Cubic PdAu3N from first principles

PdAu3N was built from PdCu3N (Pm-3m) by replacing Cu by Au.

The geometry is from r2SCAN (our DFT code, 500 eV cutoff) under symmetry constraints. Values from the hybrid HSE06 (our DFT code) follow a separate relaxation.

Computing times, on virtual CPUs of a shared AMD EPYC server
Method | k-points | One run
r2SCAN (our DFT code) | 10×10×10 | 39 s on 1 CPU
OFR2 (VASP) | 10×10×10 | not given
r2SCAN+rVV10 (our DFT code) | 10×10×10 | 18 s on 1 CPU
HSE12s+SOC (our DFT code) | 8×8×8 | 68 s on 16 CPUs
HSE06 (our DFT code) | 8×8×8 | 31 s on 4 CPUs
One run is the wall time to compute the 5-atom cell from scratch, at fixed geometry with those k-points, plus any analysis of its bands, orbitals and charges, which differs between methods.

The plasma energy is the unscreened one, from the bands' slopes on the Fermi surface, which was sampled on a fine grid of its own, and not on the k-mesh. It is not the plasmon's energy, which is shifted by transitions between bands. Among metals that have been measured, Drude fits to optical data mostly come within 10% of such values for simple and noble metals. They are up to about 40% lower for transition metals and their compounds, and lower still for strongly correlated ones. Spin-orbit coupling can matter with Au: in tests on metals with 5d elements, it lowered the plasma energy by 5% typically and 17% at most. The resistivity is only the part that phonons cause in a perfect, ordered crystal, by the Boltzmann equation with harmonic phonons and no thermal expansion. In tests, half of 74 compounds measured 1.1 to 2 times r2SCAN's value, or 1.2 to 2.1 times PBEsol's, in part from their defects. A quarter measured more, carbides often several times as much, and a few about a third less than was computed. Spin-orbit coupling is left out, and can matter with Au: in tests with Ta, W, Re, Ir and Pt, leaving it out put the resistivity 4 to 36% low. HSE06 tends to make a metal's bands too wide and its moments too large, so a GGA is often nearer to measurement.

The crystal is cubic (Pm-3m). Its primitive cell in fractional coordinates:
a, b, c = 4.282, 4.282, 4.282 Å; α, β, γ = 90°, 90°, 90°
N 0.5 0.5 0.5
Au 0 0.5 0.5
Au 0.5 0 0.5
Au 0.5 0.5 0
Pd 0 0 0

At 0 K, r2SCAN finds no imaginary vibration in a supercell of 320 atoms, though the machine-learned potential SevenNet-l3i5 finds it unstable, with imaginary vibration in a supercell of 40 atoms (down to 149i cm⁻¹). In r2SCAN it is unstable against its elements.

Formation energy (eV/atom): r2SCAN gives 0.613, HSE06 gives 0.627
Volume per atom (Å³): r2SCAN gives 15.71, HSE06 gives 15.54
Resistivity from phonons at 300 K (mean over directions), in μΩ cm: r2SCAN gives 63.9
Drude plasma energy (mean over directions), in eV: r2SCAN gives 2.32

It has no band gap in r2SCAN. It has none in HSE06 either.